Crystal record: CGe2Pb3Si2 (Cm)

This crystal was modelled from SnGe2Si5 (I-42m; itself made from Si by substitution) by replacing Sn by C, then replacing 60% of the Si by Pb in an ordered pattern.

r2SCAN: meta-GGA DFT (our DFT code), gave the structure
HSE06: hybrid DFT (our DFT code), relaxed for itself
PBEsol: plane-wave DFT (our DFT code), relaxed for itself

Computing times, on virtual CPUs of a shared AMD EPYC server
Method | k-points | One run
r2SCAN (our DFT code) | 9×9×9 | 2.2 min on 2 CPUs
PBEsol (our DFT code) | 9×9×9 | 3.4 min on 1 CPU
TPSS (VASP) | 9×9×9 | not given
HLE17 (VASP) | 9×9×9 | not given
HSE06 (our DFT code) | 9×9×9 | 94 s on 16 CPUs
HISS (our DFT code) | 9×9×9 | 85 s on 16 CPUs
One run is the wall time to compute the 8-atom cell from scratch, at fixed geometry with those k-points, plus any analysis of its bands, orbitals and charges, which differs between methods.

The formation energy's elemental references include diamond-cubic C. HSE06 tends to make a metal's bands too wide and its moments too large, so a GGA is often nearer to measurement. The density of states is a broadened average over interpolated bands, and can be 20% or more from the value at the Fermi level itself.

data_CGe2Pb3Si2
_symmetry_space_group_name_H-M 'Cm'
_symmetry_Int_Tables_number 8
_cell_length_a 8.216
_cell_length_b 8.322
_cell_length_c 7.037
_cell_angle_alpha 90
_cell_angle_beta 124.89
_cell_angle_gamma 90
loop_
_atom_site_label
_atom_site_fract_x
_atom_site_fract_y
_atom_site_fract_z
Pb1 0.1183 0.2748 0.2256
Si1 0.9619 0 0.978
Si2 0.6071 0 0.7904
Pb2 0.1565 0 0.7548
Ge1 0.0112 0.2821 0.5219
C1 0.5156 0 0.9819

Property | Method and value
Formation energy (eV/atom) | r2SCAN gives 0.506, HSE06 gives 0.568, PBEsol gives 0.547
Volume per atom (Å³) | r2SCAN gives 24.67, HSE06 gives 24.39, PBEsol gives 24.41
Density of states within 0.4 eV of E_F (states/eV per atom) | r2SCAN gives 0.12, HSE06 gives 0.07, PBEsol gives 0.17

It has no band gap in r2SCAN. It has none in HSE06 or HISS either.

At 0 K, r2SCAN finds no imaginary vibration at the zone centre. In r2SCAN it is unstable against its elements.